Orthorhombic Rb2NiAs2 from first principles

The starting structure is Materials Project mp-1205648.

Method
VASP relaxed the atoms and the lattice in PBE, with PBE PAW potentials (Ni_pv, As, Rb_sv), a 520 eV cutoff, Gaussian smearing of 0.1 eV and 4×4×5 k-points along the computed cell's own vectors. The spins are collinear and spin–orbit coupling is left out, so no moment has an orbital part. An atom's moment is the part within a sphere round it, so the atoms' moments needn't add up to the cell's.

Computing times, on virtual CPUs of a shared server
Method | k-points | Work | Runs | Total CPU time
PBE (VASP) | 4×4×5 | 1 cell of 10 atoms, relaxed | 7 | 8 h
A total includes any relaxation, mostly from another method's geometry, and further runs for band edges, spin states, other properties or references, whose cells and meshes can differ.

The PBE formation energy is against the pure elements, each relaxed by the same method, and has no fitted corrections. In a test on known compounds, such values lay typically 0.05 eV per atom from measured enthalpies, and over 0.18 in one case of ten. It doesn't show whether the crystal is stable against other compounds.

Structure
The crystal is orthorhombic, Cmcm (No. 63), with a = 6.941 Å, b = 14.429 Å, c = 5.973 Å. These and the sites are of the conventional cell, and the computed one has 10 atoms.

Element | Site | Position | Spin moment in PBE (μB)
Ni | 4a | 0, 0, 0 | 0.00
As | 8g | 0.1764, 0.0956, 1/4 | 0.00
Rb | 4c | 0, 0.2089, 3/4 | 0.00
Rb | 4c | 0, 0.4094, 1/4 | 0.00

Results
Net spin moment of the 10-atom cell: PBE gives 0.00 μB
Formation energy: PBE gives −0.402 eV/atom
Volume: PBE gives 29.91 Å³ per atom

In PBE the state given has no atom with a moment of 0.1 μB or more, and a gap at the computed k-points. Its spins started with sizes of 1.5 μB on Ni. The crystal was first relaxed from a start with parallel spins, and two other patterns of signs were then tried at that geometry. Both ended with much the same moments as the first. An order that wasn't tried may lie lower. The relaxation kept the symmetry of the atoms and their starting spins. Any distortions of under 0.02 Å were then averaged out.